Relaxed structures: TiMoReS6

A uniaxial stress strained TiMoReS6 along [100]. Positive strain is tensile. Indices refer to the conventional cell of the ordered crystal (Cm). The atoms and the rest of the lattice relaxed, so that the only stress is the imposed one.

TiMoReS6 (Cm), relaxed in rev-vdW-DF2 (VASP):
{"group": "Cm", "cell": {"a": 15.226, "b": 3.189, "c": 7.058, "beta": 110.72}, "sites": [["Mo", "2a", 0.3362, 0, 0.6705], ["Re", "2a", 0.4995, 0.5, 0.999], ["S", "2a", 0.0031, 0.5, 0.7497], ["S", "2a", 0.0523, 0, 0.3613], ["S", "2a", 0.1657, 0, 0.0753], ["S", "2a", 0.2229, 0.5, 0.6984], ["S", "2a", 0.3349, 0.5, 0.4141], ["S", "2a", 0.3895, 0, 0.0347], ["Ti", "2a", 0.164, 0.5, 0.3271]]}

TiMoReS6 (Cm), +1.2% uniaxial strain along [100], relaxed in r2SCAN+D3(BJ) (VASP):
{"group": "Cm", "cell": {"a": 15.438, "b": 3.19, "c": 7.056, "beta": 111.25}, "sites": [["Mo", "2a", 0.3363, 0, 0.6708], ["Re", "2a", 0.4994, 0.5, 0.9987], ["S", "2a", 0.0007, 0.5, 0.75], ["S", "2a", 0.0544, 0, 0.361], ["S", "2a", 0.163, 0, 0.0746], ["S", "2a", 0.2254, 0.5, 0.699], ["S", "2a", 0.3327, 0.5, 0.414], ["S", "2a", 0.3922, 0, 0.0348], ["Ti", "2a", 0.1638, 0.5, 0.327]]}

TiMoReS6 (Cm), +1.2% uniaxial strain along [100], relaxed in rev-vdW-DF2 (VASP):
{"group": "Cm", "cell": {"a": 15.408, "b": 3.189, "c": 7.039, "beta": 111.15}, "sites": [["Mo", "2a", 0.3362, 0, 0.6705], ["Re", "2a", 0.4995, 0.5, 0.999], ["S", "2a", 0.0014, 0.5, 0.7476], ["S", "2a", 0.0539, 0, 0.3634], ["S", "2a", 0.1639, 0, 0.0734], ["S", "2a", 0.2247, 0.5, 0.7004], ["S", "2a", 0.3332, 0.5, 0.4119], ["S", "2a", 0.3913, 0, 0.0367], ["Ti", "2a", 0.1639, 0.5, 0.3271]]}

TiMoReS6 (Cm), +2.4% uniaxial strain along [100], relaxed in r2SCAN+D3(BJ) (VASP):
{"group": "Cm", "cell": {"a": 15.621, "b": 3.19, "c": 7.029, "beta": 111.65}, "sites": [["Mo", "2a", 0.3364, 0, 0.6708], ["Re", "2a", 0.4994, 0.5, 0.9987], ["S", "2a", 0.0561, 0, 0.3634], ["S", "2a", 0.1612, 0, 0.0723], ["S", "2a", 0.2273, 0.5, 0.7014], ["S", "2a", 0.331, 0.5, 0.4115], ["S", "2a", 0.394, 0, 0.0372], ["S", "2a", 0.499, 0, 0.7477], ["Ti", "2a", 0.1637, 0.5, 0.327]]}

TiMoReS6 (Cm), +2.4% uniaxial strain along [100], relaxed in rev-vdW-DF2 (VASP):
{"group": "Cm", "cell": {"a": 15.591, "b": 3.189, "c": 7.013, "beta": 111.56}, "sites": [["Mo", "2a", 0.1637, 0.5, 0.3295], ["Re", "2a", 0.0005, 0, 0.0011], ["S", "2a", 0.0004, 0.5, 0.2547], ["S", "2a", 0.1068, 0.5, 0.9609], ["S", "2a", 0.1686, 0, 0.5905], ["S", "2a", 0.2735, 0, 0.2972], ["S", "2a", 0.3379, 0.5, 0.9289], ["S", "2a", 0.4443, 0.5, 0.6342], ["Ti", "2a", 0.3362, 0, 0.6729]]}

TiMoReS6 (Cm), +3.6% uniaxial strain along [100], relaxed in r2SCAN+D3(BJ) (VASP):
{"group": "Cm", "cell": {"a": 15.804, "b": 3.191, "c": 6.996, "beta": 112.05}, "sites": [["Mo", "2a", 0.3364, 0, 0.6707], ["Re", "2a", 0.4993, 0.5, 0.9987], ["S", "2a", 0.0579, 0, 0.3661], ["S", "2a", 0.1593, 0, 0.0696], ["S", "2a", 0.2292, 0.5, 0.7042], ["S", "2a", 0.3291, 0.5, 0.4088], ["S", "2a", 0.3959, 0, 0.0399], ["S", "2a", 0.4971, 0, 0.7449], ["Ti", "2a", 0.1637, 0.5, 0.3271]]}

TiMoReS6 (Cm), +3.6% uniaxial strain along [100], relaxed in rev-vdW-DF2 (VASP):
{"group": "Cm", "cell": {"a": 15.774, "b": 3.19, "c": 6.981, "beta": 111.97}, "sites": [["Mo", "2a", 0.3363, 0, 0.6704], ["Re", "2a", 0.4995, 0.5, 0.9989], ["S", "2a", 0.0575, 0, 0.3685], ["S", "2a", 0.1601, 0, 0.0684], ["S", "2a", 0.2285, 0.5, 0.7055], ["S", "2a", 0.3295, 0.5, 0.4067], ["S", "2a", 0.3951, 0, 0.0418], ["S", "2a", 0.4978, 0, 0.7426], ["Ti", "2a", 0.1637, 0.5, 0.3271]]}

TiMoReS6 (Cm), +3.6% uniaxial strain along [100], other dimensions held, relaxed in r2SCAN+D3(BJ) (VASP):
{"group": "Cm", "cell": {"a": 15.804, "b": 3.19, "c": 7.11, "beta": 111.52}, "sites": [["Mo", "2a", 0.3365, 0, 0.6712], ["Re", "2a", 0.4995, 0.5, 0.9989], ["S", "2a", 0.0566, 0, 0.3606], ["S", "2a", 0.1601, 0, 0.0736], ["S", "2a", 0.228, 0.5, 0.6997], ["S", "2a", 0.3304, 0.5, 0.4138], ["S", "2a", 0.3948, 0, 0.0351], ["S", "2a", 0.4982, 0, 0.7496], ["Ti", "2a", 0.1639, 0.5, 0.3275]]}

TiMoReS6 (Cm), +3.6% uniaxial strain along [100], other dimensions held, relaxed in rev-vdW-DF2 (VASP):
{"group": "Cm", "cell": {"a": 15.774, "b": 3.189, "c": 7.09, "beta": 111.4}, "sites": [["Mo", "2a", 0.3365, 0, 0.671], ["Re", "2a", 0.4996, 0.5, 0.9992], ["S", "2a", 0.0561, 0, 0.3631], ["S", "2a", 0.1609, 0, 0.0723], ["S", "2a", 0.2274, 0.5, 0.7011], ["S", "2a", 0.3308, 0.5, 0.4116], ["S", "2a", 0.394, 0, 0.0371], ["S", "2a", 0.4988, 0, 0.7472], ["Ti", "2a", 0.1639, 0.5, 0.3274]]}
